Relaxed structures: SiO2

The amount of Bi in SiO2 was varied, by putting it in place of one Si atom in cells of 24 and 12 atoms. In each cell the atoms and the lattice relaxed.

Bi substituting for Si in SiO2 (I-42d), 12.5% Bi, spin-polarized, relaxed in HSE06:
{"group": "I-4", "cell": {"a": 7.148, "c": 15.291}, "sites": [["Bi", "2d", 0, 0.5, 0.75], ["O", "8g", 0.048, 0.1879, 0.0555], ["O", "8g", 0.0667, 0.7134, 0.8356], ["O", "8g", 0.0913, 0.6569, 0.3121], ["O", "8g", 0.1127, 0.1483, 0.5598], ["Si", "2a", 0, 0, 0], ["Si", "2b", 0, 0, 0.5], ["Si", "2c", 0, 0.5, 0.25], ["Si", "8g", 0.2211, 0.2568, 0.116]]}

Bi substituting for Si in SiO2 (I-42d), 12.5% Bi, spin-polarized, relaxed in PBEsol:
{"group": "I-4", "cell": {"a": 7.108, "c": 15.297}, "sites": [["Bi", "2d", 0, 0.5, 0.75], ["O", "8g", 0.0437, 0.1919, 0.0554], ["O", "8g", 0.0602, 0.7212, 0.8354], ["O", "8g", 0.0866, 0.6622, 0.3123], ["O", "8g", 0.1067, 0.1555, 0.5599], ["Si", "2a", 0, 0, 0], ["Si", "2b", 0, 0, 0.5], ["Si", "2c", 0, 0.5, 0.25], ["Si", "8g", 0.2212, 0.2557, 0.1162]]}

Bi substituting for Si in SiO2 (I-42d), 12.5% Bi, spin-polarized, relaxed in r2SCAN:
{"group": "I-4", "cell": {"a": 7.055, "c": 15.29}, "sites": [["Bi", "2d", 0, 0.5, 0.75], ["O", "8g", 0.0427, 0.1924, 0.0554], ["O", "8g", 0.0593, 0.7217, 0.8358], ["O", "8g", 0.087, 0.6624, 0.3122], ["O", "8g", 0.1065, 0.1561, 0.5598], ["Si", "2a", 0, 0, 0], ["Si", "2b", 0, 0, 0.5], ["Si", "2c", 0, 0.5, 0.25], ["Si", "8g", 0.2207, 0.2555, 0.1161]]}

Bi substituting for Si in SiO2 (I-42d), 25% Bi, spin-polarized, relaxed in HSE06:
12
Lattice="-5.0803 0.1349 -0.1618 -0.1352 5.123 -0.1574 -0.2647 0.2565 -7.7536" pbc="T T T"
O -0.443 3.59 -7.831
O -5.129 0.926 -6.669
Bi -5.152 2.893 -6.064
O -2.021 2.718 -5.263
O -4.344 2.702 -4.088
Si -2.74 2.903 -3.819
O -2.414 4.381 -3.26
O -2.274 1.834 -2.71
Si -2.523 0.411 -2.004
O -4.032 0.35 -1.45
O -1.512 0.247 -0.762
Si -0.199 4.946 -0.348

Bi substituting for Si in SiO2 (I-42d), 25% Bi, spin-polarized, relaxed in PBEsol:
12
Lattice="-5.0359 0.0868 -0.1547 -0.0868 5.0893 -0.1373 -0.2523 0.2238 -7.683" pbc="T T T"
O -5.035 0.706 -6.553
Bi -5.091 2.722 -5.994
O -2.05 2.636 -5.241
O -4.32 2.741 -3.978
Si -2.7 2.912 -3.763
O -2.3 4.41 -3.279
O -2.211 1.884 -2.608
Si -2.494 0.419 -1.982
O -4.032 0.337 -1.486
O -1.535 0.192 -0.698
O -5.086 3.314 -0.29
Si -0.136 4.851 -0.338

Bi substituting for Si in SiO2 (I-42d), 25% Bi, spin-polarized, relaxed in r2SCAN:
12
Lattice="-4.9945 0.1564 -0.1849 -0.1575 5.0343 -0.162 -0.2985 0.2612 -7.6889" pbc="T T T"
O -5.044 0.839 -6.631
Bi -5.034 2.837 -6.06
O -1.998 2.637 -5.223
O -4.297 2.705 -4.031
Si -2.69 2.925 -3.782
O -2.348 4.44 -3.329
O -2.232 1.946 -2.584
Si -2.507 0.471 -1.995
O -4.048 0.357 -1.541
O -1.579 0.212 -0.701
Si -0.261 4.8 -0.372
O -0.227 3.182 -0.14
